Relaxed structures: WNiAl2

The amount of Mn in WNiAl2 was varied, by putting it in place of one Ni atom in cells of 32 and 16 atoms. In each cell the atoms and the lattice relaxed.

WNiAl2 (Fm-3m), relaxed in PBEsol (VASP):
{"group": "Fm-3m", "cell": {"a": 6.006}, "sites": [["Al", "8c", 0.25, 0.25, 0.25], ["Ni", "4a", 0, 0, 0], ["W", "4b", 0, 0, 0.5]]}

WNiAl2 (Fm-3m), relaxed in LDA (Quantum ESPRESSO):
{"group": "Fm-3m", "cell": {"a": 5.949}, "sites": [["Al", "8c", 0.25, 0.25, 0.25], ["Ni", "4a", 0, 0, 0], ["W", "4b", 0, 0, 0.5]]}

Mn substituting for Ni in WNiAl2 (Fm-3m), 12.5% Mn, spin-polarized, relaxed in PBEsol (VASP):
{"group": "Fm-3m", "cell": {"a": 12.032}, "sites": [["Al", "32f", 0.1252, 0.1252, 0.3748], ["Al", "32f", 0.1267, 0.1267, 0.1267], ["Mn", "4a", 0, 0, 0], ["Ni", "4b", 0, 0, 0.5], ["Ni", "24d", 0, 0.25, 0.25], ["W", "8c", 0.25, 0.25, 0.25], ["W", "24e", 0, 0, 0.2486]]}

Mn substituting for Ni in WNiAl2 (Fm-3m), 25% Mn, spin-polarized, relaxed in PBEsol (VASP):
{"group": "Pm-3m", "cell": {"a": 6.025}, "sites": [["Al", "8g", 0.2532, 0.2532, 0.2532], ["Mn", "1a", 0, 0, 0], ["Ni", "3c", 0, 0.5, 0.5], ["W", "1b", 0.5, 0.5, 0.5], ["W", "3d", 0, 0, 0.5]]}

Mn substituting for Ni in WNiAl2 (Fm-3m), 25% Mn, spin-polarized, relaxed in LDA (Quantum ESPRESSO):
{"group": "Pm-3m", "cell": {"a": 5.967}, "sites": [["Al", "8g", 0.2527, 0.2527, 0.2527], ["Mn", "1a", 0, 0, 0], ["Ni", "3c", 0, 0.5, 0.5], ["W", "1b", 0.5, 0.5, 0.5], ["W", "3d", 0, 0, 0.5]]}
